Relaxed structures: TaW3S4Se4

Shear strain was applied to TaW3S4Se4 between [1-100] and [11-20]. The strain is the decrease of the right angle between them, in hundredths of a radian. Indices refer to the conventional cell of the ordered crystal (P3m1). Only the atoms relaxed in the strained cells.

TaW3S4Se4 (P3m1), relaxed in PBE+D3(BJ) (VASP):
{"group": "P3m1", "cell": {"a": 3.254, "c": 24.734}, "sites": [["S", "1a", 0, 0, 0.0603], ["S", "1c", "2/3", "1/3", 0.3086], ["S", "1c", "2/3", "1/3", 0.4365], ["S", "1c", "2/3", "1/3", 0.9441], ["Se", "1a", 0, 0, 0.1908], ["Se", "1a", 0, 0, 0.5545], ["Se", "1a", 0, 0, 0.6916], ["Se", "1c", "2/3", "1/3", 0.8135], ["Ta", "1a", 0, 0, 0.3726], ["W", "1a", 0, 0, 0.8826], ["W", "1c", "2/3", "1/3", 0.1216], ["W", "1c", "2/3", "1/3", 0.6231]]}

TaW3S4Se4 (P3m1), +1.2% shear strain between [1-100] and [11-20], relaxed in PBE+D3(BJ) (VASP):
12
Lattice="2.8279 1.644 0 -2.8084 1.6101 0 0 0 24.7336" pbc="T T T"
S 0 0.005 1.49
W 0.949 1.633 3.008
Se 0 0.005 4.719
S 0.949 1.627 7.634
Ta 0.02 3.254 9.217
S 0.949 1.627 10.797
Se 0 0.005 13.714
W 0.949 1.633 15.412
Se 0 0.005 17.106
Se 0.949 1.628 20.122
W 0.02 3.253 21.831
S 0.949 1.627 23.352

TaW3S4Se4 (P3m1), +2.4% shear strain between [1-100] and [11-20], relaxed in PBE+D3(BJ) (VASP):
12
Lattice="2.8377 1.6609 0 -2.7986 1.5932 0 0 0 24.7336" pbc="T T T"
S 0 0.011 1.49
W 0.959 1.64 3.008
Se 0 0.01 4.719
S 0.959 1.628 7.634
Ta 0.039 3.253 9.217
S 0.959 1.628 10.797
Se 0 0.011 13.714
W 0.959 1.64 15.412
Se 0 0.011 17.106
Se 0.959 1.628 20.122
W 0.039 3.252 21.831
S 0.959 1.627 23.352

TaW3S4Se4 (P3m1), +3.6% shear strain between [1-100] and [11-20], relaxed in PBE+D3(BJ) (VASP):
12
Lattice="2.8474 1.6778 0 -2.7889 1.5763 0 0 0 24.7336" pbc="T T T"
S 0 0.016 1.491
W 0.969 1.646 3.008
Se 0 0.015 4.719
S 0.969 1.628 7.634
Ta 0.059 3.253 9.217
S 0.969 1.628 10.797
Se 0 0.016 13.714
W 0.969 1.646 15.411
Se 0 0.017 17.106
Se 0.969 1.628 20.122
W 0.059 3.251 21.831
S 0.969 1.627 23.352
